Relaxed structures: LaPd3

Films of LaPd3 with (111) faces were cut to different thicknesses. Each has the bulk's composition, and bare surfaces. The in-plane lattice was held at the bulk's, and all atoms relaxed.

The (111) surface of LaPd3 (Pm-3m), 4.8 Å film, relaxed in optB88-vdW (CP2K):
8
Lattice="6.0148 0 0 -3.0074 5.209 0 0 0 15.4015" pbc="T T F"
La 3.007 1.736 6.256
Pd 0 1.794 6.618
Pd -1.454 4.312 6.618
Pd 1.454 4.312 6.618
Pd 1.554 0.897 8.784
Pd 4.461 0.897 8.784
Pd 3.007 3.415 8.784
La 0 3.473 9.146

The (111) surface of LaPd3 (Pm-3m), 7.2 Å film, relaxed in optB88-vdW (CP2K):
12
Lattice="6.0148 0 0 -3.0074 5.209 0 0 0 17.803" pbc="T T F"
La 3.007 1.736 6.316
Pd 0 1.688 6.544
Pd -1.546 4.365 6.544
Pd 1.546 4.365 6.544
Pd 1.504 0.868 8.901
Pd 4.511 0.868 8.901
La 0 3.473 8.901
Pd 3.007 3.473 8.901
Pd 3.007 0.049 11.258
Pd 1.546 2.58 11.258
Pd 4.469 2.58 11.258
La 0 0 11.487

The (111) surface of LaPd3 (Pm-3m), 9.6 Å film, relaxed in optB88-vdW (CP2K):
16
Lattice="6.0148 0 0 -3.0074 5.209 0 0 0 20.2044" pbc="T T F"
La 3.007 1.736 6.264
Pd 0 1.693 6.541
Pd -1.541 4.362 6.541
Pd 1.541 4.362 6.541
Pd 1.546 0.893 8.857
Pd 4.469 0.893 8.857
Pd 3.007 3.423 8.857
La 0 3.473 8.908
La 0 0 11.296
Pd 3.007 0.049 11.347
Pd 1.546 2.58 11.347
Pd 4.469 2.58 11.347
Pd 0 1.779 13.663
Pd -1.467 4.319 13.663
Pd 1.467 4.319 13.663
La 3.007 1.736 13.94
